Relaxed structures: WMoTe4

Hydrostatic pressure was applied to WMoTe4. The atoms and the lattice relaxed at each pressure.

WMoTe4 (Cm), relaxed in PBE+D3(BJ) (VASP):
{"group": "Cm", "cell": {"a": 13.864, "b": 3.508, "c": 6.077, "beta": 98.42}, "sites": [["Mo", "2a", 0.0004, 0.5, 0.4993], ["Te", "2a", 0.1327, 0.5, 0.8768], ["Te", "2a", 0.1327, 0, 0.3784], ["Te", "2a", 0.3676, 0.5, 0.2898], ["Te", "2a", 0.368, 0, 0.7886], ["W", "2a", 0.0005, 0, 0.0011]]}

WMoTe4 (Cm), relaxed in LDA (SIESTA):
{"group": "Cm", "cell": {"a": 13.961, "b": 3.505, "c": 6.073, "beta": 98.35}, "sites": [["Mo", "2a", 0.0003, 0.5, 0.4993], ["Te", "2a", 0.1313, 0.5, 0.8766], ["Te", "2a", 0.1315, 0, 0.3778], ["Te", "2a", 0.369, 0.5, 0.2901], ["Te", "2a", 0.3694, 0, 0.7892], ["W", "2a", 0.0005, 0, 0.0011]]}

WMoTe4 (Cm), at 1 GPa, relaxed in PBE+D3(BJ) (VASP):
{"group": "Cm", "cell": {"a": 13.698, "b": 3.493, "c": 6.051, "beta": 98.48}, "sites": [["Mo", "2a", 0.0004, 0.5, 0.4993], ["Te", "2a", 0.1344, 0.5, 0.8773], ["Te", "2a", 0.1344, 0, 0.379], ["Te", "2a", 0.3659, 0.5, 0.2892], ["Te", "2a", 0.3663, 0, 0.788], ["W", "2a", 0.0006, 0, 0.0011]]}

WMoTe4 (Cm), at 1 GPa, relaxed in LDA (SIESTA):
{"group": "Cm", "cell": {"a": 13.783, "b": 3.492, "c": 6.049, "beta": 98.42}, "sites": [["Mo", "2a", 0.0003, 0.5, 0.4992], ["Te", "2a", 0.1331, 0.5, 0.8771], ["Te", "2a", 0.1332, 0, 0.3784], ["Te", "2a", 0.3672, 0.5, 0.2895], ["Te", "2a", 0.3676, 0, 0.7886], ["W", "2a", 0.0005, 0, 0.0012]]}

WMoTe4 (Cm), at 2 GPa, relaxed in PBE+D3(BJ) (VASP):
{"group": "Cm", "cell": {"a": 13.57, "b": 3.479, "c": 6.027, "beta": 98.53}, "sites": [["Mo", "2a", 0.0004, 0.5, 0.4993], ["Te", "2a", 0.1358, 0, 0.3795], ["Te", "2a", 0.1358, 0.5, 0.8778], ["Te", "2a", 0.3644, 0.5, 0.2888], ["Te", "2a", 0.365, 0, 0.7875], ["W", "2a", 0.0006, 0, 0.0011]]}

WMoTe4 (Cm), at 2 GPa, relaxed in LDA (SIESTA):
{"group": "Cm", "cell": {"a": 13.648, "b": 3.479, "c": 6.028, "beta": 98.48}, "sites": [["Mo", "2a", 0.0004, 0.5, 0.4993], ["Te", "2a", 0.1346, 0.5, 0.8776], ["Te", "2a", 0.1346, 0, 0.3789], ["Te", "2a", 0.3657, 0.5, 0.2891], ["Te", "2a", 0.3662, 0, 0.788], ["W", "2a", 0.0005, 0, 0.0012]]}

WMoTe4 (Cm), at 3 GPa, relaxed in PBE+D3(BJ) (VASP):
{"group": "Cm", "cell": {"a": 13.465, "b": 3.466, "c": 6.005, "beta": 98.56}, "sites": [["Mo", "2a", 0.4996, 0, 0.5007], ["Te", "2a", 0.1362, 0.5, 0.2129], ["Te", "2a", 0.1367, 0, 0.7115], ["Te", "2a", 0.363, 0, 0.1219], ["Te", "2a", 0.3631, 0.5, 0.6201], ["W", "2a", 0.4994, 0.5, 0.9988]]}

WMoTe4 (Cm), at 3 GPa, relaxed in LDA (SIESTA):
{"group": "Cm", "cell": {"a": 13.538, "b": 3.467, "c": 6.006, "beta": 98.51}, "sites": [["Mo", "2a", 0.0004, 0.5, 0.4992], ["Te", "2a", 0.1357, 0.5, 0.8779], ["Te", "2a", 0.1358, 0, 0.3793], ["Te", "2a", 0.3645, 0.5, 0.2887], ["Te", "2a", 0.365, 0, 0.7877], ["W", "2a", 0.0005, 0, 0.0012]]}

WMoTe4 (Cm), at 4 GPa, relaxed in PBE+D3(BJ) (VASP):
{"group": "Cm", "cell": {"a": 13.378, "b": 3.454, "c": 5.983, "beta": 98.58}, "sites": [["Mo", "2a", 0.0004, 0.5, 0.4993], ["Te", "2a", 0.1379, 0, 0.3803], ["Te", "2a", 0.1379, 0.5, 0.8783], ["Te", "2a", 0.3623, 0.5, 0.2882], ["Te", "2a", 0.3628, 0, 0.7867], ["W", "2a", 0.0007, 0, 0.0012]]}

WMoTe4 (Cm), at 4 GPa, relaxed in LDA (SIESTA):
{"group": "Cm", "cell": {"a": 13.448, "b": 3.455, "c": 5.986, "beta": 98.54}, "sites": [["Mo", "2a", 0.0004, 0.5, 0.4992], ["Te", "2a", 0.1367, 0.5, 0.8782], ["Te", "2a", 0.1368, 0, 0.3797], ["Te", "2a", 0.3635, 0.5, 0.2884], ["Te", "2a", 0.364, 0, 0.7873], ["W", "2a", 0.0006, 0, 0.0012]]}
